Orthorhombic Lu2Ni3Ge5 from first principles

The starting structure is that of Tb2Ir3Ge5 (Ibam), with Ir replaced by Ni, and Tb replaced by Lu.

VASP relaxed the atoms and the lattice in PBE, with PBE PAW potentials (Ni_pv, Ge_d, Lu_3), a 520 eV cutoff, Gaussian smearing of 0.1 eV and 5×5×5 k-points along the computed cell's own vectors. The spins are collinear and spin–orbit coupling is left out, so no moment has an orbital part. An atom's moment is the part within a sphere round it, so the atoms' moments needn't add up to the cell's.

Computing times, on virtual CPUs of a shared Intel Xeon server
Method | k-points | Work | Runs | Total CPU time
PBE (VASP) | 5×5×5 | 1 cell of 20 atoms, relaxed | 5 | 8.9 h
A total includes any relaxation, mostly from another method's geometry, and further runs for band edges, spin states, other properties or references, whose cells and meshes can differ.

The PBE formation energy is against the pure elements, each relaxed by the same method, and has no fitted corrections. In a test on known compounds, such values lay typically 0.05 eV per atom from measured enthalpies, and over 0.18 in one case of ten. It doesn't show whether the crystal is stable against other compounds.

The crystal is orthorhombic (Ibam). Its 20-atom cell in extended XYZ format, in Å:
20
Lattice="-4.8724 5.7195 2.9227 4.8724 -5.7195 2.9227 4.8724 5.7195 -2.9227" pbc="T T T"
Ni 0 0 4.384
Ni 0 0 1.461
Ni -1.064 4.117 2.923
Ni 5.937 1.603 0
Ni 1.064 4.117 0
Ni 3.808 1.603 2.923
Ge 0 5.72 1.461
Ge 4.872 0 1.461
Ge 0 2.592 4.384
Ge 4.872 3.128 1.461
Ge 4.872 3.128 -1.461
Ge 0 2.592 1.461
Ge -3.283 4.631 2.923
Ge 8.155 1.089 0
Ge 3.283 4.631 0
Ge 1.59 1.089 2.923
Lu 2.25 7.301 0
Lu 2.623 -1.582 2.923
Lu 2.623 1.582 0
Lu 2.25 4.138 2.923

Spin moments in μB, in the same order of atoms:
PBE: 0.00 0.00 0.00 0.00 0.00 0.00 0.00 0.00 0.00 0.00 0.00 0.00 0.00 0.00 0.00 0.00 0.00 0.00 0.00 0.00

Net spin moment of the 20-atom cell: PBE gives 0.00 μB
Formation energy: PBE gives −0.567 eV/atom
Volume: PBE gives 16.29 Å³ per atom

In PBE the state given has no atom with a moment of 0.1 μB or more, and no gap or one of under 0.1 eV. Its spins started with sizes of 1.5 μB on Ni. The crystal was first relaxed from a start with parallel spins, and two other patterns of signs were then tried at that geometry. Both ended with much the same moments as the first. An order that wasn't tried may lie lower. The relaxation kept the symmetry of the atoms and their starting spins. Any distortions of under 0.02 Å were then averaged out.